Orthorhombic Hf2W from first principles

The starting structure is that of Hf (P6_3/mmc), with 1/3 of the Hf replaced by W in one ordered arrangement.

How was it computed?
Structure relaxed by PBEsol in the program VASP. Relaxed separately: the machine-learned potential PET-MAD-S 1.6.

Computing times, on virtual CPUs of a shared server
Method | k-points | One run
PBEsol (VASP) | 11×8×11 | 4.3 min on 2 CPUs
PET-MAD-S 1.6 | n/a | under 1 s on 1 CPU
One run is the wall time to compute the 6-atom cell from scratch, at fixed geometry with those k-points, plus any analysis of its bands, orbitals and charges, which differs between methods.

A machine-learned potential finds that this structure, once disturbed, distorts and gains at least 9 meV per atom. The density of states is a broadened average over interpolated bands, and can be 20% or more from the value at the Fermi level itself. The k-mesh alone can make changes of about 3% in the density of states, so its trend here is hardly resolved.

What does the calculation predict?
Property | Method and value
Formation energy (eV/atom) | PBEsol gives 0.157, PET-MAD-S 1.6 gives 0.163
Volume per atom (Å³) | PBEsol gives 18.94, PET-MAD-S 1.6 gives 19.68
Bulk modulus (GPa) | PET-MAD-S 1.6 gives 115
Density of states at E_F (states/eV per atom) | PBEsol gives 1.31

It has no band gap in PBEsol, and the states at the Fermi level are mainly Hf d and W d.

What is known of its stability?
At 0 K, PET-MAD-S 1.6 finds it unstable, with imaginary vibration in a supercell of 48 atoms (down to 63i cm⁻¹). In PBEsol it is unstable against its elements.

Where are the atoms?
Orthorhombic, Cmmm (No. 65), with a = 3.298 Å, b = 14.399 Å, c = 4.787 Å
Hf 4j (0, 0.3320, 1/2), 2b (0, 1/2, 0), 2d (0, 0, 1/2)
W 4i (0, 0.1785, 0)